Relaxed structures: Ru4Ge3Si

Biaxial strain was applied to Ru4Ge3Si in the (0001) plane. Positive strain is tensile. Indices refer to the conventional cell of the ordered crystal (R3). On the cubic axes of the simpler crystal in which Si and Ge aren't told apart, (0001) is of the type {111}. The atoms and the rest of the lattice relaxed, so that the only stress is the imposed one.

Ru4Ge3Si (R3), -0.75% biaxial strain in the (0001) plane, relaxed in r2SCAN (VASP):
{"group": "R3", "cell": {"a": 6.797, "c": 8.314}, "sites": [["Ge", "9b", 0.0501, 0.7738, 0.3623], ["Ru", "3a", 0, 0, 0.6247], ["Ru", "9b", 0.0882, 0.4142, 0.7912], ["Si", "3a", 0, 0, 0.915]]}

Ru4Ge3Si (R3), -0.75% biaxial strain in the (0001) plane, relaxed in PBEsol (GPAW):
{"group": "R3", "cell": {"a": 6.761, "c": 8.283}, "sites": [["Ge", "9b", 0.1068, 0.7156, 0.3041], ["Ru", "3a", 0, 0, 0.378], ["Ru", "9b", 0.0105, 0.2543, 0.8745], ["Si", "3a", 0, 0, 0.0862]]}

Ru4Ge3Si (R3), -1.5% biaxial strain in the (0001) plane, relaxed in r2SCAN (VASP):
{"group": "R3", "cell": {"a": 6.746, "c": 8.353}, "sites": [["Ge", "9b", 0.107, 0.7158, 0.3048], ["Ru", "3a", 0, 0, 0.3758], ["Ru", "9b", 0.0091, 0.2537, 0.8748], ["Si", "3a", 0, 0, 0.0855]]}

Ru4Ge3Si (R3), -1.5% biaxial strain in the (0001) plane, relaxed in PBEsol (GPAW):
{"group": "R3", "cell": {"a": 6.709, "c": 8.326}, "sites": [["Ge", "9b", 0.1067, 0.7148, 0.3045], ["Ru", "3a", 0, 0, 0.3784], ["Ru", "9b", 0.0122, 0.2554, 0.8738], ["Si", "3a", 0, 0, 0.0866]]}

Ru4Ge3Si (R3), -2.25% biaxial strain in the (0001) plane, relaxed in r2SCAN (VASP):
{"group": "R3", "cell": {"a": 6.695, "c": 8.396}, "sites": [["Ge", "9b", 0.107, 0.7149, 0.3052], ["Ru", "3a", 0, 0, 0.3764], ["Ru", "9b", 0.0109, 0.255, 0.874], ["Si", "3a", 0, 0, 0.086]]}

Ru4Ge3Si (R3), -2.25% biaxial strain in the (0001) plane, relaxed in PBEsol (GPAW):
{"group": "R3", "cell": {"a": 6.658, "c": 8.373}, "sites": [["Ge", "9b", 0.1067, 0.7139, 0.3049], ["Ru", "3a", 0, 0, 0.3789], ["Ru", "9b", 0.0138, 0.2565, 0.8731], ["Si", "3a", 0, 0, 0.0871]]}

Ru4Ge3Si (R3), -2.25% biaxial strain in the (0001) plane, other dimensions held, relaxed in r2SCAN (VASP):
{"group": "R3", "cell": {"a": 6.695, "c": 8.277}, "sites": [["Ge", "9b", 0.1065, 0.7147, 0.3044], ["Ru", "3a", 0, 0, 0.3781], ["Ru", "9b", 0.0118, 0.2552, 0.8741], ["Si", "3a", 0, 0, 0.0865]]}

Ru4Ge3Si (R3), -2.25% biaxial strain in the (0001) plane, other dimensions held, relaxed in PBEsol (GPAW):
{"group": "R3", "cell": {"a": 6.658, "c": 8.244}, "sites": [["Ge", "9b", 0.1062, 0.7138, 0.3042], ["Ru", "3a", 0, 0, 0.3805], ["Ru", "9b", 0.0147, 0.2568, 0.8731], ["Si", "3a", 0, 0, 0.0875]]}
